Trigonal MgVO3 from first principles

The starting structure is a calculated one from the Alexandria database (agm002171709).

Our DFT code relaxed the cell in r2SCAN, with our DFT code's soft PAW datasets, plane waves to 500 eV, Gaussian smearing of 0.1 eV. A copy was also relaxed with the hybrid HSE06 (our DFT code) and PBEsol (our DFT code).

Computing times, on virtual CPUs of a shared AMD EPYC server
Method | k-points | One run
r2SCAN (our DFT code) | 8×8×8 | 1.8 min on 1 CPU
r2SCAN (VASP) | 8×8×8 | not given
PBEsol (our DFT code) | 8×8×8 | 76 s on 1 CPU
r2SCAN-L (VASP) | 8×8×8 | not given
r2SCAN+D3(BJ)-ATM (our DFT code) | 8×8×8 | 1.8 min on 1 CPU
HISS (our DFT code) | 8×8×8 | 60 s on 12 CPUs
HSE06 (our DFT code) | 8×8×8 | 55 s on 12 CPUs
One run is the wall time to compute the 10-atom cell from scratch, at fixed geometry with those k-points, plus any analysis of its bands, orbitals and charges, which differs between methods.

A machine-learned potential finds that this structure, once disturbed, distorts and gains at least 7 meV per atom. The density of states is a broadened average over interpolated bands, and can be 20% or more from the value at the Fermi level itself. The spins were started parallel.

Property | r2SCAN | HSE06 | PBEsol
Band gap (eV) | 0.30 | 2.53 | 0.00
Formation energy (eV/atom) | −2.770 | −2.693 | −2.564
Spin moment per atom (μB) | 0.20 | 0.20 | 0.20
Volume per atom (Å³) | 9.91 | 9.89 | 9.84
Density of states within 0.4 eV of E_F (states/eV per atom) | n/a | n/a | 0.50

In r2SCAN the valence edge is mainly V d and O p; the conduction edge is mainly V d. In VASP, r2SCAN gives a band gap of 0.00 eV. The hybrid HISS in our DFT code disagrees on the band gap, giving 3.79 eV.

At 0 K, PBEsol finds it unstable against strain. In r2SCAN an antiparallel order lies 101 meV per V atom lower and has a gap of 0.88 eV.

The crystal is trigonal (R-3). Its primitive cell in fractional coordinates:
a, b, c = 5.427, 5.427, 5.427 Å; α, β, γ = 54.7°, 54.7°, 54.7°
O 0.4482 0.7243 0.064
O 0.5518 0.2757 0.936
O 0.7243 0.064 0.4482
O 0.2757 0.936 0.5518
O 0.064 0.4482 0.7243
O 0.936 0.5518 0.2757
Mg 0.8539 0.8539 0.8539
Mg 0.1461 0.1461 0.1461
V 0.6473 0.6473 0.6473
V 0.3527 0.3527 0.3527